Crystal record: MgFePd6 (Cmmm)

This crystal was built from MgMnPd6 (I4mm) by replacing Mn by Fe, then rearranging the Mg and Fe atoms into a pattern of space group Cmmm.

r2SCAN: meta-GGA DFT (VASP), gave the structure
PBEsol: plane-wave DFT (VASP), relaxed for itself
PET-OMat-S: machine-learned potential, relaxed for itself
vdW-DF2: plane-wave DFT (VASP), at the r2SCAN geometry

Computing times, on virtual CPUs of a shared AMD EPYC server
Method | k-points | One run
r2SCAN (VASP) | 6×6×6 | not given
PBEsol (VASP) | 6×6×6 | not given
vdW-DF2 (VASP) | 6×6×6 | not given
PET-OMat-S | n/a | under 1 s on 1 CPU
PBEsol+DMFT (w2dynamics) | 6×6×6 | 44 min on 16 CPUs
One run is the wall time to compute the 16-atom cell from scratch, at fixed geometry with those k-points, plus any analysis of its bands, orbitals and charges, which differs between methods. DMFT's k-points and times are for primitive cells, which can have fewer atoms, and one run covers its bands and all the iterations of its loop.

vdW-DF2 is the second nonlocal van der Waals functional, made for molecules. The density of states is a broadened average over interpolated bands, and can be 20% or more from the value at the Fermi level itself. Bulk MgFePd6 (Cmmm order) was computed with parallel spins. At its relaxed geometry under PBEsol, one antiparallel start ends about 65 meV per magnetic atom higher, and no other order was tried.

data_MgFePd6
_symmetry_space_group_name_H-M 'Cmmm'
_symmetry_Int_Tables_number 65
_cell_length_a 5.553
_cell_length_b 15.389
_cell_length_c 5.548
_cell_angle_alpha 90
_cell_angle_beta 90
_cell_angle_gamma 90
loop_
_atom_site_label
_atom_site_fract_x
_atom_site_fract_y
_atom_site_fract_z
Mg1 0 0.377 0
Fe1 0 0.1257 0.5
Pd1 0 0.1259 0
Pd2 0 0.3757 0.5
Pd3 0.2437 0 0.2554
Pd4 0.25 0.25 0.254

At 0 K, PET-OMat-S finds no imaginary vibration in a supercell of 64 atoms.

Property | r2SCAN | PBEsol | PET-OMat-S | vdW-DF2
Formation energy (eV/atom) | −0.311 | −0.265 | −0.290 | n/a
Spin moment per atom (μB) | 0.61 | 0.55 | n/a | 0.53
Volume per atom (Å³) | 14.81 | 14.42 | 15.11 | n/a
Bulk modulus (GPa) | n/a | n/a | 132 | n/a
Density of states within 0.4 eV of E_F (states/eV per atom) | 0.74 | 0.90 | n/a | 0.94

It has no band gap in r2SCAN, and the states at the Fermi level are mainly Pd d. Dynamical mean-field theory (PBEsol+DMFT in w2dynamics; U = 6.6 eV and J = 0.82 eV on Fe d; U = 5.1 eV and J = 0.7 eV on Pd d) describes the paramagnet at 600 K. Such results depend on U and J. The paramagnet is a metal whose carriers scatter strongly off the large moments of Fe, so no mass enhancement is given. It has unscreened d moments of up to 3.0 μB.